Relaxed structures from a DFT study of SnO2 (P42/mnm) with Nb on 4.17% of the Sn sites (1.1×10²¹ cm⁻³); periodic array of neutral dopants, at the undoped r2SCAN lattice

They can include metastable forms, forms that only their symmetry keeps from distorting, and reference structures, such as a clean host or a free molecule. Many lattices were held, and may come from another functional.

A doped cell (1 Nb, 48 O and 23 Sn atoms, net moment 0.8 μB), relaxed in r2SCAN on the undoped crystal's lattice:
72
Lattice="0 9.5187 0 -9.5187 0 0 4.7593 4.7593 9.6027" pbc="T T T"
Sn -4.76 0 0
Nb -0.001 0.001 0.001
O -8.089 1.43 0
O -3.304 1.453 0
O -6.22 3.298 0
O -1.453 3.304 0
Sn -4.759 4.759 0
Sn 0 4.759 0
O -8.066 6.216 -0.001
O -3.299 6.221 0
O -6.215 8.065 -0.001
O -1.429 8.088 0.001
O -5.693 0.92 1.597
O -0.912 0.912 1.589
Sn -7.137 2.382 1.603
Sn -2.375 2.375 1.599
O -8.598 3.827 1.597
O -3.833 3.833 1.596
O -5.686 5.685 1.596
O -0.921 5.692 1.597
Sn -7.144 7.144 1.599
Sn -2.382 7.137 1.604
O -8.606 8.607 1.588
O -3.827 8.599 1.596
O -6.213 3.305 3.201
O -1.451 3.301 3.198
Sn -4.759 4.759 3.193
Sn 0 4.759 3.2
O -3.306 6.214 3.201
O 1.452 6.217 3.198
O -6.216 8.067 3.199
O -1.456 8.062 3.2
Sn -4.759 9.519 3.2
Sn 0 9.519 3.215
O -3.302 10.97 3.198
O 1.456 10.975 3.199
Sn -2.38 2.38 4.801
Sn 2.38 2.379 4.802
O -3.834 3.834 4.792
O 0.925 3.835 4.801
O -5.686 5.684 4.792
O -0.925 5.684 4.801
Sn -2.38 7.139 4.802
Sn 2.38 7.139 4.801
O -3.835 8.594 4.801
O 0.926 8.593 4.812
O -5.685 10.442 4.801
O -0.926 10.444 4.811
O -6.215 3.303 6.404
O -1.457 3.307 6.403
Sn -4.759 4.759 6.388
Sn 0 4.759 6.401
O -3.304 6.215 6.405
O 1.458 6.211 6.404
O -6.21 8.06 6.404
O -1.454 8.064 6.403
Sn -4.76 9.518 6.402
Sn 0 9.519 6.41
O -3.309 10.976 6.403
O 1.454 10.973 6.403
O -0.933 5.679 8.005
O 3.847 5.671 8.015
Sn -2.377 7.141 7.999
Sn 2.384 7.134 8.003
O -3.838 8.587 8.005
O 0.927 8.593 8.007
O -0.927 10.445 8.008
O 3.839 10.451 8.005
Sn -2.385 11.903 8.002
Sn 2.378 11.897 8
O -3.847 13.366 8.016
O 0.933 13.358 8.005
